Relaxed structures: Fe2Mn

Films of Fe2Mn with (001) faces were cut to different thicknesses. Each has the bulk's composition, and bare surfaces. The in-plane lattice was held at the bulk's, and all atoms relaxed.

The (001) surface of Fe2Mn (I4/mmm), 5.3 Å film, spin-polarized, relaxed in PBEsol (VASP) (doubtful):
3
Lattice="2.4285 0 0 0 2.4285 0 0 0 16.4522" pbc="T T F"
Fe 1.214 1.214 6.509
Mn 0 0 8.226
Fe 1.214 1.214 9.943

The (001) surface of Fe2Mn (I4/mmm), 10.6 Å film, spin-polarized, relaxed in PBEsol (VASP) (doubtful):
6
Lattice="2.4285 0 0 0 2.4285 0 0 0 21.7377" pbc="T T F"
Fe 1.214 1.214 6.499
Mn 0 0 8.234
Fe 1.214 1.214 9.945
Fe 0 0 11.793
Mn 1.214 1.214 13.503
Fe 0 0 15.239

The (001) surface of Fe2Mn (I4/mmm), 15.9 Å film, spin-polarized, relaxed in PBEsol (VASP) (doubtful):
9
Lattice="2.4285 0 0 0 2.4285 0 0 0 27.0232" pbc="T T F"
Fe 1.214 1.214 6.5
Mn 0 0 8.236
Fe 1.214 1.214 9.947
Fe 0 0 11.786
Mn 1.214 1.214 13.512
Fe 0 0 15.237
Fe 1.214 1.214 17.076
Mn 0 0 18.787
Fe 1.214 1.214 20.523

The (001) surface of Fe2Mn (I4/mmm), 21.1 Å film, spin-polarized, relaxed in PBEsol (VASP) (doubtful):
12
Lattice="2.4285 0 0 0 2.4285 0 0 0 32.3087" pbc="T T F"
Fe 1.214 1.214 6.521
Mn 0 0 8.255
Fe 1.214 1.214 9.965
Fe 0 0 11.799
Mn 1.214 1.214 13.52
Fe 0 0 15.246
Fe 1.214 1.214 17.062
Mn 0 0 18.789
Fe 1.214 1.214 20.509
Fe 0 0 22.344
Mn 1.214 1.214 24.053
Fe 0 0 25.788
